Relaxed structures: TlBiS2

Films of TlBiS2 with (11-20) faces were cut to different thicknesses. Each has the bulk's composition, and bare surfaces. The in-plane lattice was held at the bulk's, and all atoms relaxed.

The (11-20) surface of TlBiS2 (R-3m), 4.1 Å film, relaxed in PBEsol (GPAW):
8
Lattice="7.5967 -0.0013 0 -2.1906 6.7196 0 0 0 15.0426" pbc="T T F"
Tl 3.798 -0.001 6.298
Bi -1.095 3.36 6.687
S 1.16 1.654 6.815
S 4.246 5.065 6.815
S 5.341 1.705 8.227
S 0.065 5.013 8.227
Bi 0 0 8.355
Tl 2.703 3.359 8.744

The (11-20) surface of TlBiS2 (R-3m), 6.1 Å film, relaxed in PBEsol (GPAW):
12
Lattice="7.5967 -0.0013 0 -2.1906 6.7196 0 0 0 17.0851" pbc="T T F"
Tl 3.798 -0.001 6.499
S 1.08 1.712 6.634
Bi -1.095 3.36 6.594
S 4.326 5.006 6.634
Bi 0 0 8.543
S 5.395 1.811 8.543
Tl 2.703 3.359 8.543
S 0.011 4.908 8.543
S 1.08 1.712 10.451
Bi -1.095 3.36 10.492
S 4.326 5.006 10.451
Tl 3.798 -0.001 10.586

The (11-20) surface of TlBiS2 (R-3m), 8.2 Å film, relaxed in PBEsol (GPAW):
16
Lattice="7.5967 -0.0013 0 -2.1906 6.7196 0 0 0 19.1277" pbc="T T F"
Tl 3.798 -0.001 6.336
Bi -1.095 3.36 6.616
S 1.16 1.67 6.696
S 4.246 5.048 6.696
Bi 0 0 8.32
S 5.36 1.75 8.255
S 0.046 4.968 8.255
Tl 2.703 3.359 8.6
Tl 3.798 -0.001 10.527
Bi -1.095 3.36 10.808
S 1.142 1.608 10.873
S 4.265 5.11 10.873
S 5.341 1.688 12.432
S 0.065 5.03 12.432
Bi 0 0 12.511
Tl 2.703 3.359 12.791
